Tetragonal Y2AsSb from first principles

The starting structure is a calculated one from the Alexandria database (agm003169902).

We optimised the atoms and lattice with plane-wave r2SCAN in VASP, keeping the symmetry. We then ran RPA@r2SCAN (VASP) on the result. For comparison we relaxed it with PBEsol (VASP) and the machine-learned potential SevenNet-0.

Computing times, on virtual CPUs of a shared Intel Xeon server
Method | k-points | One run
r2SCAN (VASP) | 9×9×6 | not given
r2SCAN (GPAW) | 9×9×6 | 3 min on 2 CPUs
PBEsol (VASP) | 9×9×6 | not given
r2SCAN+rVV10 (VASP) | 9×9×6 | not given
MS-B86bl (VASP) | 9×9×6 | not given
HSE06 (VASP) | 8×8×6 | not given
sX-LDA (VASP) | 8×8×6 | not given
RPA@r2SCAN (VASP) | n/a | not given
SevenNet-0 | n/a | under 1 s on 1 CPU
One run is the wall time to compute the 4-atom cell from scratch, at fixed geometry with those k-points, plus any analysis of its bands, orbitals and charges, which differs between methods. HSE06 (VASP) takes its exact exchange from every second k-point along each axis. sX-LDA (VASP) takes its exact exchange from every second k-point along each axis. The RPA's time for a cell covers about twenty starts of its program, on the primitive cell and several k-meshes, which count as one run.

The RPA's numerical error is about 5 meV per atom in a crystal with a clear gap and 15 in one without, or at times three times that, so it doesn't resolve smaller differences. The density of states is a broadened average over interpolated bands, and can be 20% or more from the value at the Fermi level itself.

Formation energy (eV/atom): r2SCAN gives −1.567, PBEsol gives −1.336, RPA@r2SCAN gives −1.503, SevenNet-0 gives −1.305
Volume per atom (Å³): r2SCAN gives 27.40, PBEsol gives 26.28, SevenNet-0 gives 27.64
Bulk modulus (GPa): SevenNet-0 gives 67
Density of states at E_F (states/eV per atom): r2SCAN gives 0.08, PBEsol gives 0.12

It has no band gap in r2SCAN. It has none in HSE06 or sX-LDA either.

At 0 K, SevenNet-0 finds no imaginary vibration in a supercell of 32 atoms.

The crystal is tetragonal (P4/mmm). Its primitive cell in POSCAR format:
Y2AsSb
1.0
4.2619 0 0
0 4.2619 0
0 0 6.0334
As Y Sb
1 2 1
Direct
0.5 0.5 0
0 0 0
0.5 0.5 0.5
0 0 0.5